Crystal record: Hf2Fe2In (P4/mbm)

Hf2Fe2In was built from Ti2Co2In (P4/mbm) by replacing Co by Ni, then replacing Ni by Fe, then replacing Ti by Hf.

PBEsol: plane-wave DFT (VASP), gave the structure
MACE-MPA-0: machine-learned potential, relaxed for itself
TM: meta-GGA DFT (VASP), at the PBEsol geometry

Computing times, on virtual CPUs of a shared Intel Xeon server
Method | k-points | One run
PBEsol (VASP) | 5×5×10 | not given
TM (VASP) | 5×5×10 | not given
r2SCAN (VASP) | 5×5×10 | not given
MACE-MPA-0 | n/a | under 1 s on 1 CPU
PBEsol+DMFT (w2dynamics) | 10×6×6 | 11 min on 8 CPUs
One run is the wall time to compute the 10-atom cell from scratch, at fixed geometry with those k-points, plus any analysis of its bands, orbitals and charges, which differs between methods. DMFT's k-points and times are for primitive cells, which can have fewer atoms, and one run covers its bands and all the iterations of its loop.

The anisotropy is the energy with the spins across an axis, as a mean over such directions, less that with them along it. Here that axis is the crystal's main axis of symmetry. It is the spin-orbit part alone, with no dipolar or shape energy, for a perfectly ordered crystal at 0 K, from the magnetic force theorem on a finer k-mesh than the one listed (in the first method, 9×9×20). In tests on 17 metals, PBEsol gave the measured sign for 16, but came within a factor of two for only 10. TM is Tao and Mo's meta-GGA, which comes from an expansion of the density matrix. The spins were started parallel, and another order may lie lower.

The crystal is tetragonal (P4/mbm). Its primitive cell in POSCAR format:
Hf2Fe2In
1.0
7.0707 0 0
0 7.0707 0
0 0 3.3133
Hf Fe In
4 4 2
Direct
0.1782 0.6782 0
0.8218 0.3218 0
0.3218 0.1782 0
0.6782 0.8218 0
0.3886 0.8886 0.5
0.6114 0.1114 0.5
0.1114 0.3886 0.5
0.8886 0.6114 0.5
0 0 0.5
0.5 0.5 0.5

Method | Formation energy (eV/atom) | Spin moment per atom (μB) | Volume per atom (Å³) | Magnetocrystalline anisotropy (positive for an easy axis), in meV/atom
PBEsol | −0.216 | 0.50 | 16.56 | 0.170
MACE-MPA-0 | −0.192 | n/a | 16.95 | n/a
TM | n/a | 0.57 | n/a | n/a

It has no band gap in PBEsol, and the states at the Fermi level are mainly Fe d. Dynamical mean-field theory (PBEsol+DMFT in w2dynamics; U = 6.6 eV and J = 0.82 eV on Fe d) describes the paramagnet at 600 K. Such results depend on U and J. The paramagnet is a metal whose quasiparticles are damped, so its mass enhancement is rough. It has a mass enhancement of 2.0 and unscreened d moments of up to 0.8 μB.

At 0 K, MACE-MPA-0 finds it unstable, with imaginary vibration in a supercell of 40 atoms (down to 69i cm⁻¹).